Relaxed structures: Ga3As2Sb

In Ga3As2Sb, every Ga atom was replaced by Al or In. Each began in the structure of Ga3As2Sb, and the atoms and the lattice relaxed within its symmetry.

Ga3As2Sb (Cm), relaxed in LDA (SIESTA):
{"group": "Cm", "cell": {"a": 13.559, "b": 4.103, "c": 11.566, "beta": 115.12}, "sites": [["As", "2a", 0.0018, 0.5, 0.6356], ["As", "2a", 0.1665, 0, 0.9533], ["As", "2a", 0.3356, 0.5, 0.7967], ["As", "2a", 0.4982, 0, 0.1136], ["Ga", "2a", 0.0028, 0, 0.9969], ["Ga", "2a", 0.1549, 0.5, 0.3211], ["Ga", "2a", 0.1694, 0.5, 0.8352], ["Ga", "2a", 0.3341, 0, 0.1523], ["Ga", "2a", 0.3407, 0, 0.6798], ["Ga", "2a", 0.4972, 0.5, 0.5147], ["Sb", "2a", 0.1658, 0, 0.4625], ["Sb", "2a", 0.3331, 0.5, 0.2883]]}

Al3As2Sb (Cm), relaxed in r2SCAN (VASP):
{"group": "Cm", "cell": {"a": 13.683, "b": 4.135, "c": 11.681, "beta": 115.1}, "sites": [["Al", "2a", 0.0029, 0, 0.9961], ["Al", "2a", 0.1538, 0.5, 0.3196], ["Al", "2a", 0.1694, 0.5, 0.8352], ["Al", "2a", 0.334, 0, 0.1499], ["Al", "2a", 0.3416, 0, 0.6818], ["Al", "2a", 0.4971, 0.5, 0.5168], ["As", "2a", 0.0019, 0.5, 0.6371], ["As", "2a", 0.1661, 0, 0.9523], ["As", "2a", 0.3356, 0.5, 0.7974], ["As", "2a", 0.4982, 0, 0.1118], ["Sb", "2a", 0.1659, 0, 0.4637], ["Sb", "2a", 0.3336, 0.5, 0.2882]]}

Al3As2Sb (Cm), relaxed in PBEsol (VASP):
{"group": "Cm", "cell": {"a": 13.676, "b": 4.136, "c": 11.672, "beta": 115.09}, "sites": [["Al", "2a", 0.003, 0, 0.9961], ["Al", "2a", 0.1537, 0.5, 0.3197], ["Al", "2a", 0.1695, 0.5, 0.8353], ["Al", "2a", 0.334, 0, 0.15], ["Al", "2a", 0.3416, 0, 0.6818], ["Al", "2a", 0.497, 0.5, 0.5167], ["As", "2a", 0.002, 0.5, 0.6371], ["As", "2a", 0.1661, 0, 0.9522], ["As", "2a", 0.3355, 0.5, 0.7973], ["As", "2a", 0.4981, 0, 0.1116], ["Sb", "2a", 0.166, 0, 0.4639], ["Sb", "2a", 0.3336, 0.5, 0.2884]]}

Al3As2Sb (Cm), relaxed in LDA (SIESTA):
{"group": "Cm", "cell": {"a": 13.613, "b": 4.117, "c": 11.615, "beta": 115.1}, "sites": [["Al", "2a", 0.0029, 0, 0.9962], ["Al", "2a", 0.1541, 0.5, 0.3201], ["Al", "2a", 0.1695, 0.5, 0.8353], ["Al", "2a", 0.3341, 0, 0.1506], ["Al", "2a", 0.3412, 0, 0.6813], ["Al", "2a", 0.4971, 0.5, 0.5162], ["As", "2a", 0.0019, 0.5, 0.6368], ["As", "2a", 0.1662, 0, 0.9524], ["As", "2a", 0.3355, 0.5, 0.7972], ["As", "2a", 0.4981, 0, 0.1119], ["Sb", "2a", 0.1659, 0, 0.4636], ["Sb", "2a", 0.3335, 0.5, 0.2884]]}

In3As2Sb (Cm), relaxed in r2SCAN (VASP):
{"group": "Cm", "cell": {"a": 14.669, "b": 4.428, "c": 12.512, "beta": 115.13}, "sites": [["As", "2a", 0.0015, 0.5, 0.6355], ["As", "2a", 0.1666, 0, 0.953], ["As", "2a", 0.3357, 0.5, 0.7969], ["As", "2a", 0.4984, 0, 0.1136], ["In", "2a", 0.0033, 0, 0.9968], ["In", "2a", 0.1551, 0.5, 0.3215], ["In", "2a", 0.1695, 0.5, 0.8349], ["In", "2a", 0.334, 0, 0.1522], ["In", "2a", 0.3404, 0, 0.6798], ["In", "2a", 0.4969, 0.5, 0.5142], ["Sb", "2a", 0.1657, 0, 0.4633], ["Sb", "2a", 0.333, 0.5, 0.2886]]}

In3As2Sb (Cm), relaxed in PBEsol (VASP):
{"group": "Cm", "cell": {"a": 14.608, "b": 4.412, "c": 12.456, "beta": 115.12}, "sites": [["As", "2a", 0.0016, 0.5, 0.6353], ["As", "2a", 0.1666, 0, 0.9531], ["As", "2a", 0.3355, 0.5, 0.7967], ["As", "2a", 0.4983, 0, 0.1136], ["In", "2a", 0.0032, 0, 0.9968], ["In", "2a", 0.1552, 0.5, 0.3215], ["In", "2a", 0.1695, 0.5, 0.835], ["In", "2a", 0.334, 0, 0.1524], ["In", "2a", 0.3403, 0, 0.6796], ["In", "2a", 0.497, 0.5, 0.5141], ["Sb", "2a", 0.1658, 0, 0.4632], ["Sb", "2a", 0.333, 0.5, 0.2887]]}

In3As2Sb (Cm), relaxed in LDA (SIESTA):
{"group": "Cm", "cell": {"a": 14.527, "b": 4.388, "c": 12.384, "beta": 115.12}, "sites": [["As", "2a", 0.0015, 0.5, 0.6349], ["As", "2a", 0.1665, 0, 0.953], ["As", "2a", 0.3356, 0.5, 0.7967], ["As", "2a", 0.4984, 0, 0.1139], ["In", "2a", 0.0032, 0, 0.997], ["In", "2a", 0.1555, 0.5, 0.3221], ["In", "2a", 0.1694, 0.5, 0.8348], ["In", "2a", 0.3339, 0, 0.1527], ["In", "2a", 0.3402, 0, 0.6794], ["In", "2a", 0.497, 0.5, 0.5135], ["Sb", "2a", 0.1659, 0, 0.4633], ["Sb", "2a", 0.3329, 0.5, 0.2887]]}

Al3As2Sb (Cm), held on the lattice of Ga3As2Sb, relaxed in r2SCAN (VASP):
{"group": "Cm", "cell": {"a": 13.637, "b": 4.128, "c": 11.62, "beta": 115.07}, "sites": [["Al", "2a", 0.003, 0, 0.9961], ["Al", "2a", 0.1537, 0.5, 0.3195], ["Al", "2a", 0.1695, 0.5, 0.8353], ["Al", "2a", 0.3341, 0, 0.1498], ["Al", "2a", 0.3416, 0, 0.6819], ["Al", "2a", 0.497, 0.5, 0.517], ["As", "2a", 0.0018, 0.5, 0.6372], ["As", "2a", 0.1662, 0, 0.9522], ["As", "2a", 0.3355, 0.5, 0.7974], ["As", "2a", 0.4982, 0, 0.1116], ["Sb", "2a", 0.1658, 0, 0.4638], ["Sb", "2a", 0.3336, 0.5, 0.2882]]}

Al3As2Sb (Cm), held on the lattice of Ga3As2Sb, relaxed in PBEsol (VASP):
{"group": "Cm", "cell": {"a": 13.594, "b": 4.118, "c": 11.616, "beta": 115.14}, "sites": [["Al", "2a", 0.0031, 0, 0.9961], ["Al", "2a", 0.1535, 0.5, 0.3196], ["Al", "2a", 0.1696, 0.5, 0.8355], ["Al", "2a", 0.3341, 0, 0.1501], ["Al", "2a", 0.3416, 0, 0.682], ["Al", "2a", 0.4969, 0.5, 0.5169], ["As", "2a", 0.002, 0.5, 0.6371], ["As", "2a", 0.1661, 0, 0.952], ["As", "2a", 0.3355, 0.5, 0.7972], ["As", "2a", 0.498, 0, 0.1112], ["Sb", "2a", 0.166, 0, 0.4639], ["Sb", "2a", 0.3336, 0.5, 0.2884]]}

Al3As2Sb (Cm), held on the lattice of Ga3As2Sb, relaxed in LDA (SIESTA):
{"group": "Cm", "cell": {"a": 13.559, "b": 4.103, "c": 11.568, "beta": 115.13}, "sites": [["Al", "2a", 0.003, 0, 0.9961], ["Al", "2a", 0.154, 0.5, 0.3201], ["Al", "2a", 0.1696, 0.5, 0.8354], ["Al", "2a", 0.3342, 0, 0.1506], ["Al", "2a", 0.3413, 0, 0.6814], ["Al", "2a", 0.497, 0.5, 0.5163], ["As", "2a", 0.0019, 0.5, 0.6369], ["As", "2a", 0.1662, 0, 0.9523], ["As", "2a", 0.3354, 0.5, 0.7971], ["As", "2a", 0.4981, 0, 0.1116], ["Sb", "2a", 0.1659, 0, 0.4637], ["Sb", "2a", 0.3335, 0.5, 0.2884]]}
